Crystal record: Co3In2 (P4/mmm)

This crystal was derived from Co3Ga2 (P4/mmm) by replacing Ga by In.

We optimised the atoms and lattice with plane-wave r2SCAN in VASP, keeping the symmetry. For comparison we relaxed it with PBEsol (VASP) and the machine-learned potential MACE-MPA-0.

Computing times, on virtual CPUs of a shared Intel Xeon server
Method | k-points | One run
r2SCAN (VASP) | 11×11×2 | not given
r2SCAN (GPAW) | 11×11×2 | 13 min on 8 CPUs
PBEsol (VASP) | 11×11×2 | not given
MACE-MPA-0 | n/a | under 1 s on 1 CPU
PBEsol+DMFT (w2dynamics) | 12×12×2 | not given
One run is the wall time to compute the 10-atom cell from scratch, at fixed geometry with those k-points, plus any analysis of its bands, orbitals and charges, which differs between methods. DMFT's k-points and times are for primitive cells, which can have fewer atoms, and one run covers its bands and all the iterations of its loop.

r2SCAN tends to overstate a metal's moments. Bulk Co3In2 was computed with parallel spins. At its relaxed geometry under PBEsol, one antiparallel start ends about 165 meV per magnetic atom higher, and no other order was tried. That test may not hold for r2SCAN, which finds much larger moments.

data_Co3In2
_symmetry_space_group_name_H-M 'P4/mmm'
_symmetry_Int_Tables_number 123
_cell_length_a 3.053
_cell_length_b 3.053
_cell_length_c 15.389
_cell_angle_alpha 90
_cell_angle_beta 90
_cell_angle_gamma 90
loop_
_atom_site_label
_atom_site_fract_x
_atom_site_fract_y
_atom_site_fract_z
Co1 0 0 0
Co2 0.5 0.5 0.5
Co3 0 0 0.2064
Co4 0 0 0.4189
In1 0.5 0.5 0.1029
In2 0.5 0.5 0.3092

Method | Formation energy (eV/atom) | Spin moment per atom (μB) | Volume per atom (Å³) | Bulk modulus (GPa)
r2SCAN | 0.152 | 0.75 | 14.34 | n/a
PBEsol | 0.125 | 0.40 | 13.78 | n/a
MACE-MPA-0 | 0.153 | n/a | 14.46 | 132

It has no band gap in r2SCAN, and the states at the Fermi level are mainly Co d. Dynamical mean-field theory (PBEsol+DMFT in w2dynamics; U = 7.3 eV and J = 0.88 eV on Co d) describes the paramagnet at 600 K. Such results depend on U and J. The paramagnet is a metal whose carriers scatter off the localised d electrons of Co, so no mass enhancement is given. It has unscreened d moments of up to 1.7 μB.

At 0 K, MACE-MPA-0 finds it unstable, with imaginary vibration in a supercell of 40 atoms (down to 61i cm⁻¹). In r2SCAN it is unstable against its elements.